Orthorhombic Hf2Zn3 from first principles

The starting structure is a calculated one from the Alexandria database (agm005530302).

We optimised the atoms and lattice with plane-wave r2SCAN in our DFT code, keeping the symmetry. We then ran the hybrid HSE06 (our DFT code) on the result. For comparison we relaxed it with PBEsol (our DFT code) and the machine-learned potential PET-OMAD-S.

Computing times, on virtual CPUs of a shared AMD EPYC server
Method | k-points | One run
r2SCAN (our DFT code) | 9×7×9 | 2.5 min on 1 CPU
r2SCAN (VASP) | 9×7×9 | not given
PBEsol (our DFT code) | 9×7×9 | 1.9 min on 1 CPU
r2SCAN+SOC (our DFT code) | 9×7×9 | 1.7 min on 4 CPUs
HSE06 (our DFT code) | 9×7×9 | 55 s on 16 CPUs
HISS (our DFT code) | 9×7×9 | 55 s on 16 CPUs
PET-OMAD-S | n/a | under 1 s on 1 CPU
One run is the wall time to compute the 10-atom cell from scratch, at fixed geometry with those k-points, plus any analysis of its bands, orbitals and charges, which differs between methods.

HSE06 tends to make a metal's bands too wide and its moments too large, so a GGA is often nearer to measurement. The density of states is a broadened average over interpolated bands, and can be 20% or more from the value at the Fermi level itself.

{"space_group": "Cmcm (No. 63)", "abc_angstrom": [3.204, 25.597, 4.19], "angles": [90, 90, 90], "sites": [["Zn", "4c", 0, 0.6196, 0.25], ["Zn", "4c", 0, 0.5238, 0.25], ["Zn", "4c", 0, 0.3279, 0.25], ["Hf", "4c", 0, 0.0731, 0.75], ["Hf", "4c", 0, 0.2155, 0.25]]}

At 0 K, PBEsol finds no imaginary vibration at the zone centre, though PET-OMAD-S finds it unstable, with imaginary vibration in a supercell of 80 atoms (down to 54i cm⁻¹).

Property | r2SCAN | HSE06 | PBEsol | PET-OMAD-S
Formation energy (eV/atom) | −0.245 | n/a | −0.220 | −0.230
Volume per atom (Å³) | 17.18 | n/a | 16.84 | 16.75
Bulk modulus (GPa) | n/a | n/a | 121 | 109
Density of states at E_F (states/eV per atom) | 0.67 | 0.52 | 0.80 | n/a
Shear modulus (GPa) | n/a | n/a | 69 | 60
Debye temperature from elasticity (K) | n/a | n/a | 324 | 304
Highest phonon at Γ (cm⁻¹) | n/a | n/a | 263 | 255

It has no band gap in r2SCAN, and the states at the Fermi level are mainly Hf d. It has none in HSE06 or HISS either.